Relaxed structures: BaGa3Al

Superlattices of BaGa3Al and SrGa3Al were built with (100) interfaces. Each has n planes of Ba and then n of Sr, and n was varied. Each stands free: its atoms and lattice relaxed, so the two kinds of layer share one in-plane lattice. The two pure crystals are given unstrained, in the same structure.

BaGa3Al (I4mm), relaxed in PBEsol (GPAW):
{"group": "I4mm", "cell": {"a": 4.564, "c": 10.727}, "sites": [["Al", "2a", 0, 0, 0.3752], ["Ba", "2a", 0, 0, 0.0001], ["Ga", "2a", 0, 0, 0.6184], ["Ga", "4b", 0, 0.5, 0.2478]]}

BaSrGa6Al2 (P4mm), 1 + 1 superlattice, relaxed in PBEsol (GPAW):
{"group": "P4mm", "cell": {"a": 4.531, "c": 10.625}, "sites": [["Al", "1a", 0, 0, 0.626], ["Al", "1b", 0.5, 0.5, 0.123], ["Ba", "1b", 0.5, 0.5, 0.4997], ["Ga", "1a", 0, 0, 0.3808], ["Ga", "1b", 0.5, 0.5, 0.8833], ["Ga", "2c", 0, 0.5, 0.2495], ["Ga", "2c", 0, 0.5, 0.755], ["Sr", "1a", 0, 0, 0.9993]]}

BaSrGa6Al2 (Pmn21), 2 + 2 superlattice, relaxed in PBEsol (GPAW):
{"group": "Pmn2_1", "cell": {"a": 4.533, "b": 9.121, "c": 10.581}, "sites": [["Al", "2a", 0, 0.1274, 0.3746], ["Al", "2a", 0, 0.6227, 0.3752], ["Ba", "2a", 0, 0.1251, 0.9997], ["Ga", "2a", 0, 0.1274, 0.6193], ["Ga", "2a", 0, 0.3769, 0.2484], ["Ga", "2a", 0, 0.3777, 0.747], ["Ga", "2a", 0, 0.6227, 0.6175], ["Ga", "2a", 0, 0.8719, 0.7469], ["Ga", "2a", 0, 0.8729, 0.2491], ["Sr", "2a", 0, 0.6243, 0.0011]]}

SrGa3Al (I4mm), relaxed in PBEsol (GPAW):
{"group": "I4mm", "cell": {"a": 4.429, "c": 10.783}, "sites": [["Al", "2a", 0, 0, 0.3788], ["Ga", "2a", 0, 0, 0.6141], ["Ga", "4b", 0, 0.5, 0.2474], ["Sr", "2a", 0, 0, 0.0018]]}
